Crystal record: Pd3Fe7 (C2/m)

Pd3Fe7 was modelled from Pd3Ni7 (C2/m) by replacing Ni by Fe.

How was it computed?
PBEsol: plane-wave DFT, gave the structure
HSE06: hybrid DFT, at the PBEsol geometry
PET-OMat-S: machine-learned potential, relaxed for itself

Computing times, on virtual CPUs of a shared AMD EPYC server
Method | k-points | One run
PBEsol | 9×9×6 | 2.2 min on 2 CPUs
r2SCAN | 9×9×6 | 1.7 min on 2 CPUs
HSE06 | 9×9×6 | 2.5 min on 16 CPUs
HSE03 | 9×9×6 | 2.5 min on 16 CPUs
PET-OMat-S | n/a | under 1 s on 1 CPU
One run is the wall time to compute the 10-atom cell from scratch, at fixed geometry with those k-points, plus any analysis of its bands, orbitals and charges, which differs between methods.

HSE06 tends to make a metal's bands too wide and its moments too large, so a GGA is often nearer to measurement. The density of states is a broadened average over interpolated bands, and can be 20% or more from the value at the Fermi level itself. Bulk Pd3Fe7 was computed with parallel spins. At its relaxed geometry under PBEsol, the lower of two antiparallel starts ends about 30 meV per magnetic atom higher, and no other order was tried.

Where are the atoms?
Monoclinic, C2/m (No. 12), with a = 13.436 Å, b = 3.641 Å, c = 5.229 Å, β = 101.7°
Fe 2a (0, 0, 0), 4i (0.2009, 0, 0.594), 4i (0.5953, 0, 0.290), 4i (0.3972, 0, 0.210)
Pd 2c (0, 0, 1/2), 4i (0.1970, 0, 0.100)

What is known of its stability?
At 0 K, PET-OMat-S finds no imaginary vibration in a supercell of 80 atoms. In PBEsol it is unstable against its elements.

What does the calculation predict?
Formation energy (eV/atom): PBEsol gives 0.084, PET-OMat-S gives 0.049
Spin moment per atom (μB): PBEsol gives 1.97, HSE06 gives 2.27
Volume per atom (Å³): PBEsol gives 12.53, PET-OMat-S gives 13.10
Bulk modulus (GPa): PET-OMat-S gives 127
Density of states at E_F (states/eV per atom): PBEsol gives 0.92, HSE06 gives 0.33

It has no band gap in PBEsol, and the states at the Fermi level are mainly Fe d. It has none in HSE06 or HSE03 either.

What has been measured?
A sample of this composition has been made, with a cell that fits Fm-3m (quoted by Cui et al., 2007).